Crystal record: Ag2Pb3 (P-3m1)

This crystal was built from Ag2Sn3 (P-3m1; itself made from Au3In2 by substitution) by replacing Sn by Pb.

We optimised the atoms and lattice with plane-wave PBE in VASP, keeping the symmetry. For comparison we relaxed it with the machine-learned potential PET-OMat-S and r2SCAN (VASP).

Computing times, on virtual CPUs of a shared server
Method | k-points | One run
PBE (VASP) | 9×9×6 | 3.3 min on 1 CPU
r2SCAN (VASP) | 9×9×6 | 4.8 min on 2 CPUs
PET-OMat-S | n/a | under 1 s on 1 CPU
One run is the wall time to compute the 5-atom cell from scratch, at fixed geometry with those k-points, plus any analysis of its bands, orbitals and charges, which differs between methods.

The density of states is a broadened average over interpolated bands, and can be 20% or more from the value at the Fermi level itself.

data_Ag2Pb3
_symmetry_space_group_name_H-M 'P-3m1'
_symmetry_Int_Tables_number 164
_cell_length_a 4.987
_cell_length_b 4.987
_cell_length_c 6.448
_cell_angle_alpha 90
_cell_angle_beta 90
_cell_angle_gamma 120
loop_
_atom_site_label
_atom_site_fract_x
_atom_site_fract_y
_atom_site_fract_z
Ag1 0.6667 0.3333 0.1778
Pb1 0.3333 0.6667 0.3407
Pb2 0 0 0

Property | Method and value
Formation energy (eV/atom) | PBE gives 0.092, PET-OMat-S gives 0.087
Volume per atom (Å³) | PBE gives 27.78, PET-OMat-S gives 27.65, r2SCAN gives 26.71
Bulk modulus (GPa) | PET-OMat-S gives 44
Density of states at E_F (states/eV per atom) | PBE gives 0.49, r2SCAN gives 0.44
Highest phonon at Γ (cm⁻¹) | PET-OMat-S gives 89

It has no band gap in PBE.

At 0 K, local-orbital PBE+D3(BJ) in the program CP2K finds no imaginary vibration at the zone centre. In PBE it is unstable against its elements.